K4LiAlF8 (C2/m)

The starting structure is that of K2NiF4 (I4/mmm), with Ni replaced by equal parts of Li and Al in one ordered arrangement.

The geometry is from PBE (Quantum ESPRESSO, 50 Ry cutoff) under symmetry constraints. Single-point runs followed with the hybrid HSE06@PBE (GPAW). Values from the machine-learned potential PET-MAD-S 1.6 follow a separate relaxation.

Computing times, on virtual CPUs of a shared server
Method | k-points | One run
PBE (Quantum ESPRESSO) | 6×6×3 | not given
r2SCAN+D3(BJ) (GPAW) | 6×6×3 | 25 min on 8 CPUs
HSE06@PBE (GPAW) | 4×4×2 | 7.7 min on 4 CPUs
PET-MAD-S 1.6 | n/a | under 1 s on 1 CPU
One run is the wall time to compute the 14-atom cell from scratch, at fixed geometry with those k-points, plus any analysis of its bands, orbitals and charges, which differs between methods.

The crystal is monoclinic (C2/m). Its primitive cell in POSCAR format:
K4LiAlF8
1.0
7.0141 -1.9324 -0.0457
7.0141 1.9324 -0.0457
-2.48 0 7.9798
Li F Al K
1 8 1 4
Direct
0 0 0.5
0.5 0.5 0
0 0 0.2159
0.1366 0.1366 0.068
0.8359 0.8359 0.4121
0.5 0.5 0.5
0 0 0.7841
0.1641 0.1641 0.5879
0.8634 0.8634 0.932
0 0 0
0.3526 0.3526 0.2057
0.6425 0.6425 0.3527
0.3575 0.3575 0.6473
0.6474 0.6474 0.7943

Al has 6 F at 1.80 to 1.93 Å.

At 0 K, PET-MAD-S 1.6 finds no imaginary vibration at the zone centre.

Band gap (eV): PBE gives 5.73, HSE06@PBE gives 7.88
Formation energy (eV/atom): PBE gives −3.032, PET-MAD-S 1.6 gives −3.326
Volume per atom (Å³): PBE gives 15.42, PET-MAD-S 1.6 gives 14.45
Bulk modulus (GPa): PET-MAD-S 1.6 gives 41
Harmonic-mean electron mass (m_e): PBE gives 0.607

In PBE the gap is nearly direct; the valence edge is mainly F p; the conduction edge is mainly K s.